Computed properties of Os2BSb (P21)

Os2BSb was built from Fe2BSb (P21; itself made from FeSi by substitution) by replacing Fe by Os.

Method
We optimised the atoms and lattice with plane-wave PBE in VASP, keeping the symmetry. For comparison we relaxed it with the machine-learned potential SevenNet-l3i5.

Computing times, on virtual CPUs of a shared server
Method | k-points | One run
PBE (VASP) | 7×7×9 | 2.3 min on 2 CPUs
r2SCAN (VASP) | 7×7×9 | 2.8 min on 8 CPUs
SevenNet-l3i5 | n/a | under 1 s on 1 CPU
One run is the wall time to compute the 8-atom cell from scratch, at fixed geometry with those k-points, plus any analysis of its bands, orbitals and charges, which differs between methods.

The density of states is a broadened average over interpolated bands, and can be 20% or more from the value at the Fermi level itself.

Structure
{"space_group": "P21 (No. 4)", "abc_angstrom": [4.242, 5.369, 5.741], "angles": [90, 93.06, 90], "sites": [["B", "2a", 0.6221, 0.9365, 0.0124], ["Os", "2a", 0.345, 0.1446, 0.7449], ["Os", "2a", 0.1376, 0.7805, 0.012], ["Sb", "2a", 0.8143, 0.1384, 0.4334]]}

Properties
Property | Method and value
Formation energy (eV/atom) | PBE gives 0.379, SevenNet-l3i5 gives 0.150
Volume per atom (Å³) | PBE gives 16.32, SevenNet-l3i5 gives 15.90
Bulk modulus (GPa) | SevenNet-l3i5 gives 176
Density of states at E_F (states/eV per atom) | PBE gives 0.72

It has no band gap in PBE, and the states at the Fermi level are mainly Os d.

Stability
At 0 K, SevenNet-l3i5 finds no imaginary vibration in a supercell of 64 atoms. In PBE it is unstable against its elements.